Relaxed structures: ScHf3Te8

One point defect at a time was put into ScHf3Te8: Sc-on-Hf antisite (site 1 of 2); Sc interstitial; N interstitial. The perfect cell has 24 atoms. Its lattice was held, and the atoms relaxed.

ScHf3Te8 (C2/m), relaxed in r2SCAN+D3(BJ) (our DFT code):
{"group": "C2/m", "cell": {"a": 13.779, "b": 7.955, "c": 8.27, "beta": 123.74}, "sites": [["Hf", "2b", 0, 0.5, 0], ["Hf", "4e", 0.25, 0.25, 0], ["Sc", "2a", 0, 0, 0], ["Te", "4i", 0.2473, 0.5, 0.7468], ["Te", "4i", 0.2484, 0, 0.7454], ["Te", "8j", 0.0003, 0.2524, 0.2531]]}

ScHf3Te8 (C2/m), relaxed in rev-vdW-DF2 (CP2K):
{"group": "C2/m", "cell": {"a": 13.803, "b": 7.969, "c": 8.335, "beta": 123.51}, "sites": [["Hf", "2b", 0, 0.5, 0], ["Hf", "4e", 0.25, 0.25, 0], ["Sc", "2a", 0, 0, 0], ["Te", "4i", 0.2476, 0.5, 0.7466], ["Te", "4i", 0.2482, 0, 0.7446], ["Te", "8j", 0.0006, 0.2518, 0.2534]]}

A neutral Sc interstitial in ScHf3Te8 (C2/m), 24-atom cell, relaxed in r2SCAN+D3(BJ) (our DFT code):
25
Lattice="0 -7.9554 0 -2.2589 3.9777 -6.8899 13.7788 0 0.0757" pbc="T T T"
Hf 1.129 -2 -6.868
Hf 1.055 1.99 -6.863
Te 3.452 -2.008 -5.161
Te 0.048 -3.985 -5.132
Te 6.947 -3.927 -5.077
Te 10.372 -1.971 -5.059
Te 0.028 -0.007 -5.127
Te 6.956 -0.03 -5.085
Te 3.413 1.997 -5.115
Te 10.363 1.973 -5.074
Sc 5.76 1.989 -3.407
Te 1.148 -2.007 -1.755
Te 1.157 -5.95 -1.74
Te 8.107 -5.974 -1.699
Te 11.492 -3.97 -1.688
Te 4.564 -3.947 -1.729
Te 8.068 -1.969 -1.654
Te 4.573 -0.05 -1.737
Te 11.472 0.007 -1.682
Hf 10.465 -5.968 0.049
Hf 0 -3.978 0
Sc 6.889 -3.978 0.038
Sc 0 0 0
Hf 6.889 0 0.038
Hf 10.391 -1.978 0.054

A neutral Sc interstitial in ScHf3Te8 (C2/m), 24-atom cell, relaxed in rVV10 (our DFT code):
25
Lattice="0 -8.0437 0 -2.2797 4.0219 -6.8961 13.931 0 0.0674" pbc="T T T"
Hf 1.143 -2.022 -6.866
Hf 1.054 2.012 -6.862
Te 0.041 -4.026 -5.102
Te 7.038 -3.965 -5.072
Te 3.499 -2.027 -5.139
Te 0.026 -0.01 -5.094
Te 7.042 -0.038 -5.083
Te 3.446 2.015 -5.106
Te 10.482 1.999 -5.063
Te 10.5 -1.997 -5.043
Sc 5.826 2.011 -3.414
Te 1.169 -6.021 -1.766
Te 1.152 -2.025 -1.786
Te 4.614 -0.057 -1.757
Te 8.205 -6.037 -1.723
Te 4.61 -3.984 -1.745
Te 11.625 -4.012 -1.735
Te 8.152 -1.995 -1.69
Te 11.61 0.004 -1.727
Hf 10.597 -6.034 0.033
Hf 0 -4.022 0
Sc 6.966 -4.022 0.034
Hf 10.509 -2 0.037
Sc 0 0 0
Hf 6.966 0 0.034

A neutral Sc interstitial in ScHf3Te8 (C2/m), 24-atom cell, relaxed in rev-vdW-DF2 (CP2K):
25
Lattice="0 -7.9695 0 -2.2625 3.9847 -6.9624 13.8033 0 0.0756" pbc="T T T"
Hf 1.056 1.997 -6.935
Hf 8.145 2.002 -6.9
Te 0.042 -3.988 -5.186
Te 3.459 -2.008 -5.219
Te 0.029 -0.008 -5.176
Te 3.42 1.995 -5.168
Te 6.961 -3.934 -5.124
Te 10.395 -1.979 -5.11
Te 6.964 -0.032 -5.136
Te 10.386 1.98 -5.125
Sc 5.77 1.992 -3.443
Te 1.155 -5.965 -1.762
Te 4.577 -3.953 -1.751
Te 1.145 -2.005 -1.776
Te 4.58 -0.051 -1.763
Te 8.12 -5.979 -1.718
Te 11.512 -3.976 -1.711
Te 8.082 -1.977 -1.668
Te 11.499 0.004 -1.701
Hf 3.395 -5.986 0.013
Hf 10.485 -5.982 0.049
Hf 0 -3.985 0
Sc 6.902 -3.985 0.038
Sc 0 0 0
Hf 6.902 0 0.038

A neutral N interstitial in ScHf3Te8 (C2/m), 24-atom cell, relaxed in r2SCAN+D3(BJ) (our DFT code):
25
Lattice="0 -7.9554 0 -2.2589 3.9777 -6.8899 13.7788 0 0.0757" pbc="T T T"
Hf -2.193 0 -6.867
Te 6.845 -3.978 -5.193
Te 0.122 0 -5.195
Te 6.979 0 -5.185
Te -0.085 -3.978 -5.067
Te 10.318 -1.972 -5.123
Te 3.54 -1.929 -5.087
Te 3.54 1.929 -5.087
Te 10.318 1.972 -5.123
Te 4.522 0 -2.362
Te 8.031 -6.003 -1.77
Te 8.031 -1.952 -1.77
Te 11.482 0 -1.751
Te 1.195 -5.942 -1.733
Te 4.54 -3.978 -1.711
Te 11.528 -3.978 -1.709
Te 1.195 -2.013 -1.733
N 4.621 0 -0.223
Hf 6.7 0 -0.081
Hf 3.549 -6.152 -0.023
Hf 10.313 -5.985 -0.023
Sc 6.889 -3.978 -0.04
Hf 10.313 -1.97 -0.023
Hf 3.549 -1.803 -0.023
Sc -0.005 0 -0.027

A neutral N interstitial in ScHf3Te8 (C2/m), 24-atom cell, relaxed in rVV10 (our DFT code):
25
Lattice="0 -8.0437 0 -2.2797 4.0219 -6.8961 13.931 0 0.0674" pbc="T T T"
Hf -2.208 0 -6.864
Te 6.929 -4.022 -5.18
Te 0.128 0 -5.164
Te 7.064 0 -5.181
Te 3.59 -1.951 -5.071
Te 10.434 -1.999 -5.11
Te 3.59 1.951 -5.071
Te 10.434 1.999 -5.11
Te -0.093 -4.022 -5.037
Te 4.563 0 -2.406
Te 8.115 -6.064 -1.807
Te 1.202 -6.013 -1.755
Te 1.202 -2.031 -1.755
Te 8.115 -1.98 -1.807
Te 11.621 0 -1.791
Te 4.588 -4.022 -1.734
Te 11.659 -4.022 -1.745
N 4.676 0 -0.211
Hf 6.779 0 -0.093
Hf 3.586 -6.224 -0.017
Hf 10.427 -6.054 -0.039
Sc 6.966 -4.022 -0.048
Hf 10.427 -1.99 -0.039
Hf 3.586 -1.82 -0.017
Sc -0.005 0 -0.024

A neutral N interstitial in ScHf3Te8 (C2/m), 24-atom cell, relaxed in rev-vdW-DF2 (CP2K):
25
Lattice="0 -7.9695 0 -2.2625 3.9847 -6.9624 13.8033 0 0.0756" pbc="T T T"
Hf -2.193 0 -6.95
Te 0.118 0 -5.254
Te 6.861 -3.985 -5.244
Te 10.343 -1.98 -5.178
Te 6.988 0 -5.235
Te 10.343 1.98 -5.178
Te -0.091 -3.985 -5.128
Te 3.542 -1.933 -5.138
Te 3.542 1.933 -5.138
Te 4.542 0 -2.381
Te 1.186 -5.959 -1.763
Te 8.044 -6.001 -1.787
Te 1.186 -2.01 -1.763
Te 8.044 -1.968 -1.787
Te 11.507 0 -1.777
Te 4.559 -3.985 -1.73
Te 11.544 -3.985 -1.737
N 4.632 0 -0.162
Hf 6.711 0 -0.087
Hf 3.557 -6.169 -0.035
Hf 10.334 -5.995 -0.025
Sc 6.898 -3.985 -0.029
Hf 10.334 -1.974 -0.025
Hf 3.557 -1.8 -0.035
Sc -0.006 0 -0.033
